Monoclinic Rb6TiVO7 from first principles

The starting structure is that of K6Ti2O7 (Pc), with the Ti on one of its sites replaced by V, and K replaced by Rb.

Method
VASP relaxed the atoms and the lattice in PBE+U, with PBE PAW potentials (O, Ti_pv, V_pv, Rb_sv), a 520 eV cutoff, Gaussian smearing of 0.05 eV, U = 3.25 eV on V d and 4×3×2 k-points along the computed cell's own vectors. r2SCAN was run once at that geometry, with no U, from the same starting spins. The spins are collinear and spin–orbit coupling is left out, so no moment has an orbital part. An atom's moment is the part within a sphere round it, so the atoms' moments needn't add up to the cell's. In a test, such moments on V to Ni lay typically 0.2 to 0.4 μB from measured ordered moments. In a test, a search of spin orders like the one below ended with antiparallel spins for three in four known antiferromagnets, and with parallel ones for seven in eight ferromagnets.

Computing times, on virtual CPUs of a shared server
Method | k-points | Work | Runs | Total CPU time
PBE+U (VASP) | 4×3×2 | 1 cell of 30 atoms, relaxed | 8 | 9.9 h
r2SCAN (VASP) | 4×3×2 | 1 cell of 30 atoms, fixed geometry | 1 | 2.4 h
A total includes any relaxation, mostly from another method's geometry, and further runs for band edges, spin states, other properties or references, whose cells and meshes can differ.

The PBE+U formation energy is against the pure elements, each relaxed by the same method but with no U on V. It includes the fitted corrections of Wang et al. (2021) that the Materials Project uses: −0.687 eV for each O and −1.700 eV for each V. In a test on known compounds, such values lay typically 0.05 eV per atom from measured enthalpies, and over 0.18 in one case of ten. It doesn't show whether the crystal is stable against other compounds.

Results
Net spin moment of the 30-atom cell: PBE+U gives 2.00 μB, r2SCAN gives 2.01 μB
Formation energy: PBE+U gives −2.300 eV/atom
Volume: PBE+U gives 22.01 Å³ per atom

In PBE+U the state given has parallel spins, and a gap at the computed k-points. Its spins started with sizes of 0.6 μB on Ti and 3 μB on V. The crystal was first relaxed from a start with parallel spins, and one other pattern of signs was then tried at that geometry. The first state is the one given. The other had antiparallel spins that cancel, and lay within 1 meV per atom of V of it, above or below. So small a difference leaves the true order open. The relaxation kept the symmetry of the atoms and their starting spins. Any distortions of under 0.02 Å were then averaged out.

Structure
The crystal is monoclinic, Pc (No. 7), with a = 6.947 Å, b = 9.657 Å, c = 11.876 Å, β = 124.0°. These and the sites are of the conventional cell, and the computed one has 30 atoms.

Element | Site | Position | Spin moment in PBE+U (μB) | Spin moment in r2SCAN (μB)
O | 2a | 0.2573, 0.0941, 0.9927 | −0.03 | −0.03
O | 2a | 0.8092, 0.4565, 0.2861 | 0.00 | 0.00
O | 2a | 0.5549, 0.6587, 0.0606 | 0.00 | 0.00
O | 2a | 0.0606, 0.1522, 0.1572 | 0.00 | 0.00
O | 2a | 0.8049, 0.0387, 0.4306 | 0.00 | 0.01
O | 2a | 0.8103, 0.2473, 0.8565 | 0.00 | 0.00
O | 2a | 0.3654, 0.5824, 0.2262 | 0.00 | 0.00
Ti | 2a | 0.6279, 0.6112, 0.2288 | 0.01 | 0.02
V | 2a | 0.9976, 0.1105, 0.9907 | 0.95 | 0.89
Rb | 2a | 0.3609, 0.1039, 0.7876 | 0.00 | 0.00
Rb | 2a | 0.1023, 0.2220, 0.4055 | 0.00 | 0.00
Rb | 2a | 0.2612, 0.5959, 0.4324 | 0.00 | 0.00
Rb | 2a | 0.9040, 0.4567, 0.0785 | 0.00 | 0.00
Rb | 2a | 0.5138, 0.2757, 0.3110 | 0.00 | 0.00
Rb | 2a | 0.7154, 0.0411, 0.6385 | 0.00 | 0.00